Crystal record: Sc3AlO6 (R-3)

Sc3AlO6 was derived from In2O3 (R-3c) by replacing 25% of the In by Al in an ordered pattern, then rearranging the Al and In atoms into a pattern of space group R3, then replacing In by Sc.

How was it computed?
The geometry is from r2SCAN (VASP, 520 eV cutoff) under symmetry constraints. Single-point runs followed with the hybrid r2SCAN0 (VASP). Values from LDA (VASP) and the machine-learned potential MACE-MPA-0 follow a separate relaxation.

Computing times, on virtual CPUs of a shared server
Method | k-points | One run
r2SCAN (VASP) | 4×4×4 | 6.4 min on 2 CPUs
LDA (VASP) | 4×4×4 | 5.8 min on 1 CPU
LAK (VASP) | 4×4×4 | 5.1 min on 4 CPUs
r2SCAN0 (VASP) | 3×3×3 | 15 min on 16 CPUs
MACE-MPA-0 | n/a | under 1 s on 1 CPU
One run is the wall time to compute the 20-atom cell from scratch, at fixed geometry with those k-points, plus any analysis of its bands, orbitals and charges, which differs between methods.

In r2SCAN, the conduction edge lies off the points of symmetry and was only roughly located, which at times puts the electron mass 10% or more off. In LDA, the valence edge lies off the points of symmetry and was only roughly located, which at times puts the hole mass 10% or more off.

Where are the atoms?
data_Sc3AlO6
_symmetry_space_group_name_H-M 'R-3'
_symmetry_Int_Tables_number 148
_cell_length_a 5.193
_cell_length_b 5.193
_cell_length_c 28.106
_cell_angle_alpha 90
_cell_angle_beta 90
_cell_angle_gamma 120
loop_
_atom_site_label
_atom_site_fract_x
_atom_site_fract_y
_atom_site_fract_z
O1 0.2982 0.0001 0.1234
O2 0.0432 0.3514 0.2958
Al1 0 0 0.3256
Sc1 0 0 0.1776
Sc2 0 0 0.4258
Sc3 0 0 0.0678

Sc has 6 O at 2.03 to 2.21 Å; Al has 6 O at 1.92 to 2.03 Å.

What does the calculation predict?
Band gap (eV): r2SCAN gives 4.64, r2SCAN0 gives 7.09, LDA gives 4.05
Formation energy (eV/atom): r2SCAN gives −3.682, LDA gives −3.780, MACE-MPA-0 gives −3.498
Volume per atom (Å³): r2SCAN gives 10.94, LDA gives 10.54, MACE-MPA-0 gives 11.11
Bulk modulus (GPa): MACE-MPA-0 gives 179
Harmonic-mean electron mass (m_e): r2SCAN gives 2.499, LDA gives 2.280
Harmonic-mean hole mass (m_e): LDA gives 2.46

In r2SCAN the gap is indirect; the valence edge is mainly O p; the conduction edge is mainly Sc d.

What is known of its stability?
At 0 K, LDA finds no imaginary vibration at the zone centre.